Computed properties of Mg5ZnGa6 (Immm)

The starting structure is a calculated one from the Alexandria database (agm006100020).

Method
The geometry is from r2SCAN (our DFT code, 500 eV cutoff) under symmetry constraints. Single-point runs followed with the hybrid HISS (our DFT code). Values from PBEsol (our DFT code) and the machine-learned potential SevenNet-l3i5 follow a separate relaxation.

Computing times, on virtual CPUs of a shared AMD EPYC server
Method | k-points | One run
r2SCAN (our DFT code) | 9×9×9 | 1.7 min on 2 CPUs
r2SCAN (VASP) | 9×9×9 | not given
PBEsol (our DFT code) | 9×9×9 | 2.7 min on 1 CPU
r2SCAN (our DFT code, second run) | 9×9×9 | 54 s on 2 CPUs
HSE06 (our DFT code) | 9×9×9 | 73 s on 16 CPUs
HISS (our DFT code) | 9×9×9 | 76 s on 16 CPUs
SevenNet-l3i5 | n/a | under 1 s on 1 CPU
One run is the wall time to compute the 12-atom cell from scratch, at fixed geometry with those k-points, plus any analysis of its bands, orbitals and charges, which differs between methods.

HISS tends to make a metal's bands too wide and its moments too large, so a GGA is often nearer to measurement. HISS is a doubly range-separated hybrid on PBE, with exact exchange only at middle range. The density of states is a broadened average over interpolated bands, and can be 20% or more from the value at the Fermi level itself.

Properties
Property | Method and value
Formation energy (eV/atom) | r2SCAN gives −0.091, PBEsol gives −0.115, SevenNet-l3i5 gives −0.103
Volume per atom (Å³) | r2SCAN gives 17.96, PBEsol gives 17.95, SevenNet-l3i5 gives 18.91
Bulk modulus (GPa) | PBEsol gives 54
Density of states within 0.4 eV of E_F (states/eV per atom) | r2SCAN gives 0.33, PBEsol gives 0.35, HISS gives 0.29
Shear modulus (GPa) | PBEsol gives 22
Debye temperature from elasticity (K) | PBEsol gives 277

It has no band gap in r2SCAN. It has none in HSE06 or HISS either.

Stability
At 0 K, PBEsol finds no imaginary vibration at the zone centre, though SevenNet-l3i5 finds almost no stiffness against one strain.

Structure
The crystal is orthorhombic (Immm). Its primitive cell in POSCAR format:
Mg5ZnGa6
1.0
4.1963 0 0
-2.0982 4.0579 6.3281
2.0982 -4.0579 6.3281
Mg Zn Ga
5 1 6
Direct
0 0 0
0 0.3436 0.3436
0 0.6564 0.6564
0.5 0.1696 0.1696
0.5 0.8304 0.8304
0.5 0.5 0.5
0.252 0.752 0.248
0.748 0.248 0.752
0.2503 0.4157 0.915
0.7497 0.5843 0.085
0.7497 0.915 0.4157
0.2503 0.085 0.5843